Crystal record: NbVCo2 (P4/mmm)

The starting structure is a calculated one from the Alexandria database (agm001149945).

The geometry is from PBEsol (our DFT code, 420 eV cutoff) under symmetry constraints. Single-point runs followed with the hybrid HSE06 (our DFT code) and r2SCAN (VASP). Values from the machine-learned potential PET-OMat-S follow a separate relaxation.

Computing times, on virtual CPUs of a shared AMD EPYC server
Method | k-points | One run
PBEsol (our DFT code) | 12×12×5 | 34 s on 1 CPU
r2SCAN (VASP) | 12×12×5 | not given
HSE06 (our DFT code) | 11×11×5 | 45 s on 6 CPUs
HISS (our DFT code) | 11×11×5 | 42 s on 6 CPUs
PET-OMat-S | n/a | under 1 s on 1 CPU
One run is the wall time to compute the 4-atom cell from scratch, at fixed geometry with those k-points, plus any analysis of its bands, orbitals and charges, which differs between methods.

PBEsol: This metal's shear constants change too much with the k-mesh or smearing to give. HSE06 tends to make a metal's bands too wide and its moments too large, so a GGA is often nearer to measurement. The density of states is a broadened average over interpolated bands, and can be 20% or more from the value at the Fermi level itself. Bulk NbVCo2 was computed with parallel spins. At its relaxed geometry under PBEsol, one antiparallel start ends within 15 meV per magnetic atom, so the true order is left open.

The crystal is tetragonal (P4/mmm). Its primitive cell in POSCAR format:
NbVCo2
1.0
2.7781 0 0
0 2.7781 0
0 0 6.5026
V Co Nb
1 2 1
Direct
0 0 0.5
0.5 0.5 0.2917
0.5 0.5 0.7083
0 0 0

At 0 K, PBEsol finds no imaginary vibration at the zone centre.

Property | PBEsol | HSE06 | PET-OMat-S | r2SCAN
Formation energy (eV/atom) | −0.152 | n/a | −0.121 | n/a
Spin moment per atom (μB) | 0.18 | 0.84 | n/a | 0.40
Volume per atom (Å³) | 12.55 | n/a | 13.16 | n/a
Bulk modulus (GPa) | 229 | n/a | 177 | n/a
Density of states at E_F (states/eV per atom) | 1.12 | 0.49 | n/a | 0.99
Highest phonon at Γ (cm⁻¹) | 264 | n/a | 263 | n/a

It has no band gap in PBEsol, and the states at the Fermi level are mainly Co d and V d. It has none in HSE06 or HISS either. In Quantum ESPRESSO, PBEsol converged to another spin state. r2SCAN in our DFT code has no result, as it relaxes the parent to another structure.